Relaxed structures: Mo4STe7

In Mo4STe7, every Mo atom was replaced by Ti, W or Re. Each began in the structure of Mo4STe7, and the atoms and the lattice relaxed within its symmetry.

Ti4STe7 (P3m1), held on the lattice of Mo4STe7, relaxed in rev-vdW-DF2 (VASP):
{"group": "P3m1", "cell": {"a": 3.487, "c": 27.674}, "sites": [["S", "1a", 0, 0, 0.9366], ["Te", "1a", 0, 0, 0.305], ["Te", "1a", 0, 0, 0.4406], ["Te", "1a", 0, 0, 0.8184], ["Te", "1c", "2/3", "1/3", 0.0489], ["Te", "1c", "2/3", "1/3", 0.1846], ["Te", "1c", "2/3", "1/3", 0.5612], ["Te", "1c", "2/3", "1/3", 0.6968], ["Ti", "1a", 0, 0, 0.1166], ["Ti", "1a", 0, 0, 0.6293], ["Ti", "1c", "2/3", "1/3", 0.3729], ["Ti", "1c", "2/3", "1/3", 0.889]]}
